Hexagonal TlErS2 from first principles

This crystal was modelled from CsErS2 (P63/mmc) by replacing Cs by Tl.

Our DFT code relaxed the cell in PBEsol, with our DFT code's soft PAW datasets, plane waves to 420 eV, Gaussian smearing of 0.1 eV. That geometry also served for the hybrid HSE06 (our DFT code). A copy was also relaxed with the machine-learned potential PET-OMat-S.

Computing times, on virtual CPUs of a shared Intel Xeon server
Method | k-points | One run
PBEsol (our DFT code) | 10×10×2 | 48 s on 4 CPUs
TASK (VASP) | 10×10×2 | not given
HSE06 (our DFT code) | 10×10×2 | 4 min on 12 CPUs
HISS (our DFT code) | 6×6×1 | 4 min on 2 CPUs
PET-OMat-S | n/a | under 1 s on 1 CPU
One run is the wall time to compute the 8-atom cell from scratch, at fixed geometry with those k-points, plus any analysis of its bands, orbitals and charges, which differs between methods.

The formation energy's elemental references include the S8 molecule. PBEsol: Without U the 4f levels lie too near the Fermi level. HSE06: An open 4f shell can settle in one of several states, which need not be the lowest. HSE06 tends to make a metal's bands too wide and its moments too large, so a GGA is often nearer to measurement. The density of states is a broadened average over interpolated bands, and can be 20% or more from the value at the Fermi level itself. Bulk TlErS2 was computed with parallel spins. At its relaxed geometry under PBEsol, the lower of two antiparallel starts ends within 15 meV per magnetic atom, so the true order is left open.

Property | PBEsol | HSE06 | PET-OMat-S
Formation energy (eV/atom) | −1.401 | n/a | −1.501
Spin moment per atom (μB) | 0.73 | 0.74 | n/a
Volume per atom (Å³) | 24.52 | n/a | 25.99
Bulk modulus (GPa) | n/a | n/a | 46
Density of states at E_F (states/eV per atom) | 1.53 | 0.83 | n/a

It has no band gap in PBEsol, and the states at the Fermi level are mainly Er f. It has none in HSE06 either.

A sample of this composition has been made, with a cell that fits R-3m (quoted by Havlák et al., 2015).

At 0 K, PET-OMat-S finds no imaginary vibration in a supercell of 32 atoms.

The crystal is hexagonal, P63/mmc (No. 194), with a = 3.941 Å, c = 14.584 Å. Its sites are S 4f (2/3, 1/3, 0.1001); Tl 2c (1/3, 2/3, 1/4); Er 2a (0, 0, 0).